Relaxed structures: MoWS4

In MoWS4, every S atom was replaced by O, Se or Te. Each began in the structure of MoWS4, and the atoms and the lattice relaxed within its symmetry.

MoWSe4 (P-6m2), held on the lattice of MoWS4, relaxed in rev-vdW-DF2 (VASP):
{"group": "P-6m2", "cell": {"a": 3.169, "c": 12.371}, "sites": [["Mo", "1e", "2/3", "1/3", 0], ["Se", "2h", "1/3", "2/3", 0.138], ["Se", "2i", "2/3", "1/3", 0.3609], ["W", "1d", "1/3", "2/3", 0.5]]}
